Computed properties of TaV2N3 (Cm)

TaV2N3 was modelled from TaNb2N3 (Cm; itself made from NbN by substitution) by replacing Nb by V.

How was it computed?
We optimised the atoms and lattice with plane-wave r2SCAN in VASP, keeping the symmetry. For comparison we relaxed it with the machine-learned potential MACE-MPA-0.

Computing times, on virtual CPUs of a shared server
Method | k-points | One run
r2SCAN (VASP) | 13×13×7 | 4.1 min on 4 CPUs
revTPSS (VASP) | 13×13×7 | 3.5 min on 4 CPUs
MACE-MPA-0 | n/a | under 1 s on 1 CPU
One run is the wall time to compute the 6-atom cell from scratch, at fixed geometry with those k-points, plus any analysis of its bands, orbitals and charges, which differs between methods.

The density of states is a broadened average over interpolated bands, and can be 20% or more from the value at the Fermi level itself.

Where are the atoms?
The crystal is monoclinic (Cm). Its primitive cell in JSON:
{"lattice_angstrom": [[-1.4142, 0.7807, -3.5721], [1.4142, 0.7807, -3.5721], [0.0, -5.5752, 0.0158]], "species": ["N", "N", "N", "V", "V", "Ta"], "fractional": [[0.5533, 0.5533, 0.8843], [0.8932, 0.8932, 0.23], [0.2203, 0.2203, 0.5504], [0.6119, 0.6119, 0.2879], [0.9428, 0.9428, 0.6043], [0.2785, 0.2785, 0.9432]]}

What does the calculation predict?
Method | Formation energy (eV/atom) | Volume per atom (Å³) | Bulk modulus (GPa) | Density of states at E_F (states/eV per atom)
r2SCAN | −1.341 | 9.38 | n/a | 0.09
MACE-MPA-0 | −0.965 | 9.54 | 291 | n/a

It has no band gap in r2SCAN, and the states at the Fermi level are mainly V d.

What is known of its stability?
At 0 K, MACE-MPA-0 finds no imaginary vibration in a supercell of 48 atoms.